Relaxed structures: NbCo2Al3

One point defect at a time was put into NbCo2Al3: Nb-on-Al antisite (8-fold site); Al vacancy (4-fold site); Co vacancy. The perfect cell has 24 atoms. Its lattice was held, and the atoms relaxed.

A neutral Nb-on-Al antisite (8-fold site) in NbCo2Al3 (P4/mmm), 24-atom cell, relaxed in r2SCAN:
{"group": "I4/mmm", "cell": {"a": 5.678, "c": 19.37}, "sites": [["Al", "2a", 0, 0, 0], ["Al", "4c", 0, 0.5, 0], ["Al", "4e", 0, 0, 0.147], ["Al", "4e", 0, 0, 0.3527], ["Al", "8g", 0, 0.5, 0.146], ["Co", "16m", 0.2482, 0.2482, 0.0747], ["Nb", "2b", 0, 0, 0.5], ["Nb", "8f", 0.25, 0.25, 0.25]]}

A neutral Nb-on-Al antisite (8-fold site) in NbCo2Al3 (P4/mmm), 24-atom cell, relaxed in PBEsol:
{"group": "I4/mmm", "cell": {"a": 5.667, "c": 19.303}, "sites": [["Al", "2a", 0, 0, 0], ["Al", "4c", 0, 0.5, 0], ["Al", "4e", 0, 0, 0.1475], ["Al", "4e", 0, 0, 0.3526], ["Al", "8g", 0, 0.5, 0.1463], ["Co", "16m", 0.2482, 0.2482, 0.075], ["Nb", "2b", 0, 0, 0.5], ["Nb", "8f", 0.25, 0.25, 0.25]]}

A neutral Al vacancy (4-fold site) in NbCo2Al3 (P4/mmm), 24-atom cell, relaxed in r2SCAN:
{"group": "I4mm", "cell": {"a": 5.678, "c": 19.37}, "sites": [["Al", "2a", 0, 0, 0.1459], ["Al", "2a", 0, 0, 0.4974], ["Al", "2a", 0, 0, 0.646], ["Al", "2a", 0, 0, 0.8556], ["Al", "2a", 0, 0, 0.9977], ["Al", "4b", 0, 0.5, 0.1459], ["Al", "4b", 0, 0.5, 0.3562], ["Al", "4b", 0, 0.5, 0.4989], ["Co", "8c", 0.2484, 0.2484, 0.4262], ["Co", "8c", 0.2499, 0.2499, 0.5731], ["Nb", "8c", 0.2484, 0.2484, 0.2508]]}

A neutral Al vacancy (4-fold site) in NbCo2Al3 (P4/mmm), 24-atom cell, relaxed in PBEsol:
{"group": "I4mm", "cell": {"a": 5.667, "c": 19.303}, "sites": [["Al", "2a", 0, 0, 0.1463], ["Al", "2a", 0, 0, 0.4977], ["Al", "2a", 0, 0, 0.6468], ["Al", "2a", 0, 0, 0.8551], ["Al", "2a", 0, 0, 0.9974], ["Al", "4b", 0, 0.5, 0.1465], ["Al", "4b", 0, 0.5, 0.3554], ["Al", "4b", 0, 0.5, 0.499], ["Co", "8c", 0.2473, 0.2473, 0.4256], ["Co", "8c", 0.2499, 0.2499, 0.5733], ["Nb", "8c", 0.2481, 0.2481, 0.2512]]}

A neutral Co vacancy in NbCo2Al3 (P4/mmm), 24-atom cell, relaxed in r2SCAN:
{"group": "I4mm", "cell": {"a": 5.678, "c": 19.37}, "sites": [["Al", "8c", 0.2434, 0.2434, 0.1069], ["Al", "8c", 0.2436, 0.2436, 0.2482], ["Al", "8c", 0.2495, 0.2495, 0.8949], ["Co", "2a", 0, 0, 0.3271], ["Co", "2a", 0, 0, 0.6766], ["Co", "2a", 0, 0, 0.8219], ["Co", "4b", 0, 0.5, 0.1762], ["Co", "4b", 0, 0.5, 0.3211], ["Nb", "2a", 0, 0, 0.5014], ["Nb", "2a", 0, 0, 0.9969], ["Nb", "4b", 0, 0.5, 0.0023]]}

A neutral Co vacancy in NbCo2Al3 (P4/mmm), 24-atom cell, relaxed in PBEsol:
{"group": "I4mm", "cell": {"a": 5.667, "c": 19.303}, "sites": [["Al", "8c", 0.2435, 0.2435, 0.1064], ["Al", "8c", 0.2439, 0.2439, 0.2483], ["Al", "8c", 0.2492, 0.2492, 0.8954], ["Co", "2a", 0, 0, 0.3274], ["Co", "2a", 0, 0, 0.6763], ["Co", "2a", 0, 0, 0.8222], ["Co", "4b", 0, 0.5, 0.1759], ["Co", "4b", 0, 0.5, 0.3212], ["Nb", "2a", 0, 0, 0.5011], ["Nb", "2a", 0, 0, 0.9974], ["Nb", "4b", 0, 0.5, 0.0024]]}
